Magnetic moments of KNaNiF5 (C2/m)

The starting structure is that of K2FeF5 (C2/m), with Fe replaced by Ni, and the K on one of its sites replaced by Na.

Method
VASP relaxed the atoms and the lattice in PBE+U, with PBE PAW potentials (F, Na_pv, K_sv, Ni_pv), a 520 eV cutoff, Gaussian smearing of 0.05 eV, U = 6.2 eV on Ni d and 5×5×4 k-points along the computed cell's own vectors. r2SCAN was run once at that geometry, with no U, from the same starting spins. The spins are collinear and spin–orbit coupling is left out, so no moment has an orbital part. An atom's moment is the part within a sphere round it, so the atoms' moments needn't add up to the cell's. In a test, such moments on V to Ni lay typically 0.2 to 0.4 μB from measured ordered moments. In a test, a search of spin orders like the one below ended with antiparallel spins for three in four known antiferromagnets, and with parallel ones for seven in eight ferromagnets.

Computing times, on virtual CPUs of a shared Intel Xeon server
Method | k-points | Work | Runs | Total CPU time
PBE+U (VASP) | 5×5×4 | 1 cell of 16 atoms, relaxed | 17 | 31 h
r2SCAN (VASP) | 5×5×4 | 1 cell of 16 atoms, fixed geometry | 1 | 3.1 h
A total includes any relaxation, mostly from another method's geometry, and further runs for band edges, spin states, other properties or references, whose cells and meshes can differ.

The PBE+U formation energy is against the pure elements, each relaxed by the same method but with no U on Ni. It includes the fitted corrections of Wang et al. (2021) that the Materials Project uses: −0.462 eV for each F and −2.541 eV for each Ni. In a test on known compounds, such values lay typically 0.05 eV per atom from measured enthalpies, and over 0.18 in one case of ten. It doesn't show whether the crystal is stable against other compounds.

Structure
The crystal is monoclinic (C2/m). Its 16-atom cell in extended XYZ format, in Å:
16
Lattice="6.2589 -2.7971 0.0493 6.2589 2.7971 0.0493 -3.2669 0 6.3916" pbc="T T T"
F 1.496 -1.399 3.22
F 1.496 1.399 3.22
F 9.671 0 4.33
F -0.421 0 2.16
F 5.921 0 4.626
F 3.33 0 1.864
F 1.666 -1.414 5.897
F 1.666 1.414 5.897
F 7.585 1.414 0.593
F 7.585 -1.414 0.593
Na 5.723 0 1.453
Na 3.528 0 5.037
K 9.66 0 1.512
K -0.41 0 4.978
Ni 7.838 0 4.66
Ni 1.413 0 1.83

Spin moments in μB, in the same order of atoms:
PBE+U: 0.00 0.00 0.14 −0.14 0.11 −0.11 0.12 0.12 −0.12 −0.12 0.00 0.00 0.00 0.00 2.30 −2.30
r2SCAN: 0.00 0.00 0.16 −0.16 0.13 −0.13 0.13 0.13 −0.13 −0.13 0.00 0.00 0.00 0.00 2.16 −2.16

Results
Net spin moment of the 16-atom cell: PBE+U gives 0.00 μB, r2SCAN gives 0.00 μB
Formation energy: PBE+U gives −2.502 eV/atom
Volume: PBE+U gives 14.04 Å³ per atom

In PBE+U the state given has antiparallel spins that cancel, and a gap at the computed k-points. Its spins started with sizes of 3 μB on Ni. The crystal was first relaxed from a start with parallel spins, and one other pattern of signs was then tried at that geometry. That lay 54 meV per atom of Ni below the first state, so it was relaxed in its turn and is the one given. The first had parallel spins, with a net moment of 6.00 μB for this cell. An order that wasn't tried may lie lower. The same was done from low starting moments on Ni, which ended 18 meV per atom higher, with up to 1.0 μB on Ni. The relaxation kept the symmetry of the atoms and their starting spins. Any distortions of under 0.02 Å were then averaged out.